Computed properties of Hf2PtAl (Pmmm)

Hf2PtAl was built from Mn2PtGa (Pmmm; itself made from MnGa by substitution) by replacing Mn by Hf, then replacing Ga by Al.

The geometry is from r2SCAN (VASP, 450 eV cutoff) under symmetry constraints. Single-point runs followed with all-electron LDA (FLEUR). Values from PBEsol (VASP) and the machine-learned potential MACE-MPA-0 follow a separate relaxation.

Computing times, on virtual CPUs of a shared Intel Xeon server
Method | k-points | One run
r2SCAN (VASP) | 12×9×6 | not given
r2SCAN (GPAW) | 12×9×6 | 1.8 min on 6 CPUs
PBEsol (VASP) | 12×9×6 | not given
LDA (FLEUR) | 12×9×6 | not given
LAK (VASP) | 12×9×6 | not given
MACE-MPA-0 | n/a | under 1 s on 1 CPU
One run is the wall time to compute the 4-atom cell from scratch, at fixed geometry with those k-points, plus any analysis of its bands, orbitals and charges, which differs between methods.

The density of states is a broadened average over interpolated bands, and can be 20% or more from the value at the Fermi level itself. The k-mesh alone can make changes of about 3% in the density of states, so its trend here is hardly resolved.

data_Hf2PtAl
_symmetry_space_group_name_H-M 'Pmmm'
_symmetry_Int_Tables_number 47
_cell_length_a 3.137
_cell_length_b 3.959
_cell_length_c 5.81
_cell_angle_alpha 90
_cell_angle_beta 90
_cell_angle_gamma 90
loop_
_atom_site_label
_atom_site_fract_x
_atom_site_fract_y
_atom_site_fract_z
Hf1 0.5 0.5 0.2544
Al1 0 0 0
Pt1 0 0 0.5

Property | Method and value
Formation energy (eV/atom) | r2SCAN gives −0.696, PBEsol gives −0.655, MACE-MPA-0 gives −0.652
Volume per atom (Å³) | r2SCAN gives 18.04, PBEsol gives 17.72, MACE-MPA-0 gives 18.37
Bulk modulus (GPa) | MACE-MPA-0 gives 140
Density of states within 0.4 eV of E_F (states/eV per atom) | r2SCAN gives 0.75, PBEsol gives 0.83, LDA gives 0.85

It has no band gap in r2SCAN.

At 0 K, MACE-MPA-0 finds no imaginary vibration in a supercell of 64 atoms.